Relaxed structures: Ni3Pd

In Ni3Pd, the spins of the Ni atoms were started parallel, alternating in sign from one plane of Ni to the next, or absent. The atoms, the lattice and the sizes of the moments relaxed in each state.

Ni3Pd (Pmmn), spins ferromagnetic, relaxed in PBE (Quantum ESPRESSO):
{"group": "Pmmn", "origin": 2, "cell": {"a": 4.207, "b": 5.153, "c": 4.478}, "sites": [["Ni", "2b", 0.25, 0.75, 0.3159], ["Ni", "4e", 0.25, 0.5013, 0.8405], ["Pd", "2a", 0.25, 0.25, 0.3423]]}

Ni3Pd (Pmmn), no spin, relaxed in PBE (Quantum ESPRESSO):
{"group": "Pmmn", "origin": 2, "cell": {"a": 4.222, "b": 5.119, "c": 4.461}, "sites": [["Ni", "2b", 0.25, 0.75, 0.319], ["Ni", "4e", 0.25, 0.5015, 0.8408], ["Pd", "2a", 0.25, 0.25, 0.3419]]}
